Orthorhombic AuSi2P3 from first principles

This crystal was modelled from CuSi2P3 (Imm2) by replacing Cu by Au.

How was it computed?
Our DFT code relaxed the cell in r2SCAN, with our DFT code's soft PAW datasets, plane waves to 500 eV, Gaussian smearing of 0.02 eV. That geometry also served for the hybrid r2SCANh+SOC (our DFT code).

Computing times, on virtual CPUs of a shared AMD EPYC server
Method | k-points | One run
r2SCAN (our DFT code) | 7×7×7 | 78 s on 1 CPU
MS-PBEl (VASP) | 7×7×7 | not given
SCAN (GPAW) | 7×7×7 | not given
r2SCANh+SOC (our DFT code) | 4×4×4 | 4.4 min on 2 CPUs
One run is the wall time to compute the 6-atom cell from scratch, at fixed geometry with those k-points, plus any analysis of its bands, orbitals and charges, which differs between methods.

The formation energy's elemental references include orthorhombic P. For the thermal conductivity, force constants were fitted to randomly displaced supercells, with k-meshes of their own, for the phonons' Boltzmann equation with three-phonon, four-phonon and isotope scattering. The crystal is perfect, ordered and at its 0 K volume, and conduction and scattering by electrons are left out. With r2SCAN or PBEsol, half of about 90 measured crystals came within a fifth and nine in ten within a factor of 2, not counting the softest and most anharmonic, for which no value is given. Where a gap was too narrow for Born charges, long-range dipole forces are left out, which in tests changed a value by up to about 10%. A learned potential lacks long-range dipole forces, and is typically 10 to 25% from DFT. r2SCANh is a global hybrid on r2SCAN.

Where are the atoms?
The crystal is orthorhombic (Imm2). Its primitive cell in JSON:
{"lattice_angstrom": [[-3.7378, 0.0, 0.0], [0.0, 0.0, -5.455], [1.8689, -5.6192, -2.7275]], "species": ["Si", "Si", "P", "P", "P", "Au"], "fractional": [[0.3345, 0.6732, 0.669], [0.6655, 0.3421, 0.331], [0.5, 0.7251, 0.0], [0.1752, 0.0882, 0.3504], [0.8248, 0.4386, 0.6496], [0.0, 0.0116, 0.0]]}

What is known of its stability?
At 0 K, r2SCAN finds no imaginary vibration at the zone centre.

What does the calculation predict?
Method | Band gap (eV) | Formation energy (eV/atom) | Volume per atom (Å³) | Mean lattice thermal conductivity at 300 K (W/(m K))
r2SCAN | 0.00 | −0.177 | 19.10 | 9.0
r2SCANh+SOC | 0.29 | n/a | n/a | n/a

It has no band gap in r2SCAN.